PdAu2Zn (P4mm)

This crystal was modelled from NiAu2Zn (P4mm) by replacing Ni by Pd. Relaxed with PBEsol (GPAW) in place of PBEsol (our DFT code), this cell has proportions that differ by 3%, so its geometry is uncertain.

Method
The geometry is from r2SCAN (our DFT code, 500 eV cutoff) under symmetry constraints. Values from PBEsol (our DFT code) follow a separate relaxation.

Computing times, on virtual CPUs of a shared AMD EPYC server
Method | k-points | One run
r2SCAN (our DFT code) | 14×14×6 | 57 s on 1 CPU
PBEsol (our DFT code) | 14×14×6 | 32 s on 1 CPU
r2SCAN+rVV10 (VASP) | 14×14×6 | not given
r2SCAN-L (VASP) | 14×14×6 | not given
HSE06 (our DFT code) | 11×11×5 | 61 s on 4 CPUs
One run is the wall time to compute the 4-atom cell from scratch, at fixed geometry with those k-points, plus any analysis of its bands, orbitals and charges, which differs between methods.

The plasma energy is the unscreened one, from the bands' slopes on the Fermi surface, which was sampled on a fine grid of its own, and not on the k-mesh. It is not the plasmon's energy, which is shifted by transitions between bands. Among metals that have been measured, Drude fits to optical data mostly come within 10% of such values for simple and noble metals. They are up to about 40% lower for transition metals and their compounds, and lower still for strongly correlated ones. The mean over directions is a root mean square. Spin-orbit coupling can matter with Au: in tests on metals with 5d elements, it lowered the plasma energy by 5% typically and 17% at most. The resistivity is only the part that phonons cause in a perfect, ordered crystal, by the Boltzmann equation with harmonic phonons and no thermal expansion. In tests, half of 74 compounds measured 1.1 to 2 times r2SCAN's value, or 1.2 to 2.1 times PBEsol's, in part from their defects. A quarter measured more, carbides often several times as much, and a few about a third less than was computed. Spin-orbit coupling is left out, and can matter with Au: in tests with Ta, W, Re, Ir and Pt, leaving it out put the resistivity 4 to 36% low. The mean over directions is the inverse of the mean conductivity, and is near a polycrystal's value.

Structure
Tetragonal, P4mm (No. 99), with a = 2.953 Å, c = 7.251 Å
Pd 1a (0, 0, 0.004)
Zn 1b (1/2, 1/2, 0.213)
Au 1a (0, 0, 0.453), 1b (1/2, 1/2, 0.737)

Properties
Formation energy (eV/atom): r2SCAN gives −0.269, PBEsol gives −0.257
Volume per atom (Å³): r2SCAN gives 15.81, PBEsol gives 15.41
Resistivity from phonons at 300 K (mean over directions), in μΩ cm: r2SCAN gives 5.84, PBEsol gives 4.78
Drude plasma energy (mean over directions), in eV: r2SCAN gives 7.31, PBEsol gives 7.12

It has no band gap in r2SCAN. It has none in HSE06 either.

Stability
At 0 K, r2SCAN finds no imaginary vibration in a supercell of 128 atoms.